Crystal record: Te2Nb2O9 (Fdd2)

This crystal was modelled from Te2V2O9 (Fdd2) by replacing V by Nb.

The geometry is from PBEsol (VASP, 520 eV cutoff) under symmetry constraints. Single-point runs followed with the hybrid HSE06 (VASP). Values from the machine-learned potential MACE-MPA-0 follow a separate relaxation.

Computing times, on virtual CPUs of a shared server
Method | k-points | One run
PBEsol (VASP) | 4×4×4 | 3.2 min on 8 CPUs
r2SCAN (VASP) | 4×4×4 | 6.3 min on 8 CPUs
HSE06 (VASP) | 2×2×2 | 5.4 min on 12 CPUs
MACE-MPA-0 | n/a | 1 s on 1 CPU
One run is the wall time to compute the 26-atom cell from scratch, at fixed geometry with those k-points, plus any analysis of its bands, orbitals and charges, which differs between methods.

A machine-learned potential finds that this structure, once disturbed, distorts and gains at least 6 meV per atom. The HSE06 k-mesh misses a band edge, which was reached by a step of 0.38 eV along the PBEsol bands. Spin-orbit coupling is left out of the properties listed below, though the crystal holds Te. In PBEsol, the conduction edge lies off the points of symmetry and was only roughly located, which at times puts the electron mass 10% or more off.

{"space_group": "Fdd2 (No. 43)", "abc_angstrom": [7.032, 28.78, 7.166], "angles": [90, 90, 90], "sites": [["O", "16b", 0.0093, 0.1982, 0.5131], ["O", "8a", 0, 0, 0.4745], ["O", "16b", 0.0032, 0.0959, 0.5113], ["O", "16b", 0.109, 0.2056, 0.1246], ["O", "16b", 0.0474, 0.1072, 0.116], ["Nb", "16b", 0.0489, 0.162, 0.2885], ["Te", "16b", 0.3139, 0.0478, 0.0251]]}

Property | Method and value
Band gap (eV) | PBEsol gives 2.81, HSE06 gives 4.09
Formation energy (eV/atom) | PBEsol gives −1.953
Volume per atom (Å³) | PBEsol gives 13.94, MACE-MPA-0 gives 15.79
Harmonic-mean electron mass (m_e) | PBEsol gives 1.138

In PBEsol the gap is indirect; the valence edge is mainly O p; the conduction edge is mainly Nb d and Te p.

At 0 K, MACE-MPA-0 finds it unstable, with imaginary vibration at the zone centre (down to 36i cm⁻¹).